Relaxed structures: Pd2Ni2AuIn5

Biaxial strain was applied to Pd2Ni2AuIn5 in the (001) plane. Positive strain is tensile. Indices refer to the conventional cell of the ordered crystal (Pm). On the hexagonal axes of the simpler crystal in which In and Au aren't told apart, (001) is of the type {10-10}. The atoms and the rest of the lattice relaxed, so that the only stress is the imposed one.

Pd2Ni2AuIn5 (Pm), -2% biaxial strain in the (001) plane, relaxed in PBEsol (VASP):
{"group": "Pm", "cell": {"a": 5.273, "b": 4.304, "c": 7.911, "beta": 90.49}, "sites": [["Au", "1b", 0.9737, 0.5, 0.5034], ["In", "1a", 0.3303, 0, 0.6525], ["In", "1a", 0.6744, 0, 0.3531], ["In", "1a", 0.9644, 0, 0.0032], ["In", "1b", 0.3794, 0.5, 0.1592], ["In", "1b", 0.6454, 0.5, 0.818], ["Ni", "1a", 0.8376, 0, 0.6766], ["Ni", "1b", 0.8762, 0.5, 0.1761], ["Pd", "1a", 0.1729, 0, 0.3193], ["Pd", "1b", 0.1458, 0.5, 0.8385]]}

Pd2Ni2AuIn5 (Pm), -1% biaxial strain in the (001) plane, relaxed in PBEsol (VASP):
{"group": "Pm", "cell": {"a": 5.327, "b": 4.348, "c": 7.807, "beta": 90.34}, "sites": [["Au", "1b", 0.9685, 0.5, 0.5017], ["In", "1a", 0.3353, 0, 0.6562], ["In", "1a", 0.6721, 0, 0.3498], ["In", "1a", 0.9688, 0, 0.0022], ["In", "1b", 0.3741, 0.5, 0.1635], ["In", "1b", 0.6492, 0.5, 0.8199], ["Ni", "1a", 0.8423, 0, 0.6748], ["Ni", "1b", 0.8703, 0.5, 0.1715], ["Pd", "1a", 0.1703, 0, 0.3227], ["Pd", "1b", 0.1492, 0.5, 0.8377]]}

Pd2Ni2AuIn5 (Pm), +1% biaxial strain in the (001) plane, relaxed in PBEsol (VASP):
{"group": "Pm", "cell": {"a": 5.435, "b": 4.436, "c": 7.615, "beta": 90.14}, "sites": [["Au", "1b", 0.9602, 0.5, 0.5012], ["In", "1a", 0.3449, 0, 0.3367], ["In", "1a", 0.6679, 0, 0.6563], ["In", "1a", 0.976, 0, 0.9993], ["In", "1b", 0.3646, 0.5, 0.8288], ["In", "1b", 0.6554, 0.5, 0.1782], ["Ni", "1a", 0.8509, 0, 0.3297], ["Ni", "1b", 0.8593, 0.5, 0.836], ["Pd", "1a", 0.1656, 0, 0.6707], ["Pd", "1b", 0.1552, 0.5, 0.1632]]}

Pd2Ni2AuIn5 (Pm), +2% biaxial strain in the (001) plane, relaxed in PBEsol (VASP):
{"group": "Pm", "cell": {"a": 5.489, "b": 4.48, "c": 7.534, "beta": 90.44}, "sites": [["Au", "1b", 0.9583, 0.5, 0.5023], ["In", "1a", 0.348, 0, 0.3337], ["In", "1a", 0.6667, 0, 0.6587], ["In", "1a", 0.9779, 0, 0.9997], ["In", "1b", 0.3614, 0.5, 0.8256], ["In", "1b", 0.6573, 0.5, 0.1785], ["Ni", "1a", 0.8537, 0, 0.3319], ["Ni", "1b", 0.8553, 0.5, 0.8386], ["Pd", "1a", 0.1643, 0, 0.6681], ["Pd", "1b", 0.1572, 0.5, 0.1629]]}

Pd2Ni2AuIn5 (Pm), +2% biaxial strain in the (001) plane, other dimensions held, relaxed in PBEsol (VASP):
{"group": "Pm", "cell": {"a": 5.489, "b": 4.48, "c": 7.705, "beta": 90.13}, "sites": [["Au", "1b", 0.9608, 0.5, 0.499], ["In", "1a", 0.3415, 0, 0.6627], ["In", "1a", 0.6697, 0, 0.3451], ["In", "1a", 0.976, 0, 0.0009], ["In", "1b", 0.3648, 0.5, 0.1712], ["In", "1b", 0.6555, 0.5, 0.8201], ["Ni", "1a", 0.8505, 0, 0.6706], ["Ni", "1b", 0.8611, 0.5, 0.1646], ["Pd", "1a", 0.166, 0, 0.3286], ["Pd", "1b", 0.1541, 0.5, 0.8373]]}
